Computed properties of LaTiAl2O6 (Imm2)

LaTiAl2O6 was modelled from LaLuAl2O6 (Imm2; itself made from LaAlO3 by substitution) by replacing Lu by Y, then replacing Y by Ti.

Method
The geometry is from r2SCAN (VASP, 520 eV cutoff) under symmetry constraints. Values from PBEsol (VASP) and the machine-learned potential MACE-MPA-0 follow a separate relaxation.

Computing times, on virtual CPUs of a shared Intel Xeon server
Method | k-points | One run
r2SCAN (VASP) | 9×9×9 | 5.5 min on 8 CPUs
PBEsol (VASP) | 9×9×9 | 3.2 min on 4 CPUs
MACE-MPA-0 | n/a | under 1 s on 1 CPU
One run is the wall time to compute the 10-atom cell from scratch, at fixed geometry with those k-points, plus any analysis of its bands, orbitals and charges, which differs between methods.

A machine-learned potential finds that this structure, once disturbed, distorts and gains at least 9 meV per atom. The density of states is a broadened average over interpolated bands, and can be 20% or more from the value at the Fermi level itself. Bulk LaTiAl2O6 was computed with parallel spins. At its relaxed geometry under PBEsol, the lower of two antiparallel starts ends within 15 meV per magnetic atom, so the true order is left open.

Structure
data_LaTiAl2O6
_symmetry_space_group_name_H-M 'Imm2'
_symmetry_Int_Tables_number 44
_cell_length_a 5.354
_cell_length_b 7.359
_cell_length_c 5.171
_cell_angle_alpha 90
_cell_angle_beta 90
_cell_angle_gamma 90
loop_
_atom_site_label
_atom_site_fract_x
_atom_site_fract_y
_atom_site_fract_z
O1 0.2278 0.1942 0.2272
O2 0 0.5 0.4295
O3 0 0 0.6408
Al1 0 0.2545 0.4992
La1 0.5 0 0.4937
Ti1 0 0 0.0288

Properties
Property | r2SCAN | PBEsol | MACE-MPA-0
Band gap (eV) | 0.72 | 0.00 | n/a
Formation energy (eV/atom) | −3.330 | −3.095 | −3.133
Spin moment per atom (μB) | 0.10 | 0.10 | n/a
Volume per atom (Å³) | 10.19 | 10.11 | 10.35
Density of states at E_F (states/eV per atom) | n/a | 0.19 | n/a

In r2SCAN the valence edge is mainly Ti d; the conduction edge is mainly Ti d.

Stability
At 0 K, MACE-MPA-0 finds it unstable, with imaginary vibration at the zone centre (down to 143i cm⁻¹).